Relaxed structures: Ni3Cd3Te4

Biaxial strain was applied to Ni3Cd3Te4 in the (010) plane. Positive strain is tensile. Indices refer to the conventional cell of the ordered crystal (Pm). The atoms and the rest of the lattice relaxed, so that the only stress is the imposed one.

Ni3Cd3Te4 (Pm), -0.8% biaxial strain in the (010) plane, relaxed in PBEsol:
{"group": "Pm", "cell": {"a": 6.332, "b": 4.021, "c": 8.661, "beta": 96.87}, "sites": [["Cd", "1a", 0.6529, 0, 0.4025], ["Cd", "1a", 0.9362, 0, 0.002], ["Cd", "1b", 0.3207, 0.5, 0.6061], ["Ni", "1a", 0.0102, 0, 0.6324], ["Ni", "1b", 0.1122, 0.5, 0.8392], ["Ni", "1b", 0.9497, 0.5, 0.4288], ["Te", "1a", 0.1855, 0, 0.36], ["Te", "1a", 0.3408, 0, 0.8921], ["Te", "1b", 0.7201, 0.5, 0.1594], ["Te", "1b", 0.7718, 0.5, 0.6776]]}

Ni3Cd3Te4 (Pm), -1.6% biaxial strain in the (010) plane, relaxed in PBEsol:
{"group": "Pm", "cell": {"a": 6.281, "b": 4.046, "c": 8.591, "beta": 96.87}, "sites": [["Cd", "1a", 0.6541, 0, 0.4027], ["Cd", "1a", 0.9316, 0, 0.9996], ["Cd", "1b", 0.3208, 0.5, 0.6059], ["Ni", "1a", 0.0112, 0, 0.634], ["Ni", "1b", 0.1135, 0.5, 0.8421], ["Ni", "1b", 0.9507, 0.5, 0.4278], ["Te", "1a", 0.1861, 0, 0.3585], ["Te", "1a", 0.3424, 0, 0.8931], ["Te", "1b", 0.7176, 0.5, 0.1583], ["Te", "1b", 0.7721, 0.5, 0.6779]]}

Ni3Cd3Te4 (Pm), -2.4% biaxial strain in the (010) plane, relaxed in PBEsol:
{"group": "Pm", "cell": {"a": 6.23, "b": 4.072, "c": 8.521, "beta": 96.87}, "sites": [["Cd", "1a", 0.6555, 0, 0.4029], ["Cd", "1a", 0.9264, 0, 0.9968], ["Cd", "1b", 0.3209, 0.5, 0.606], ["Ni", "1a", 0.0122, 0, 0.6359], ["Ni", "1b", 0.1146, 0.5, 0.8452], ["Ni", "1b", 0.9518, 0.5, 0.4266], ["Te", "1a", 0.1869, 0, 0.3572], ["Te", "1a", 0.3439, 0, 0.8942], ["Te", "1b", 0.7153, 0.5, 0.1573], ["Te", "1b", 0.7725, 0.5, 0.678]]}

Ni3Cd3Te4 (Pm), -2.4% biaxial strain in the (010) plane, other dimensions held, relaxed in PBEsol:
{"group": "Pm", "cell": {"a": 6.23, "b": 3.997, "c": 8.521, "beta": 96.87}, "sites": [["Cd", "1a", 0.6506, 0, 0.4044], ["Cd", "1a", 0.9321, 0, 0.9981], ["Cd", "1b", 0.3212, 0.5, 0.6036], ["Ni", "1a", 0.0124, 0, 0.6354], ["Ni", "1b", 0.1177, 0.5, 0.8433], ["Ni", "1b", 0.949, 0.5, 0.4275], ["Te", "1a", 0.1832, 0, 0.3534], ["Te", "1a", 0.3499, 0, 0.8952], ["Te", "1b", 0.7123, 0.5, 0.1579], ["Te", "1b", 0.7715, 0.5, 0.6812]]}
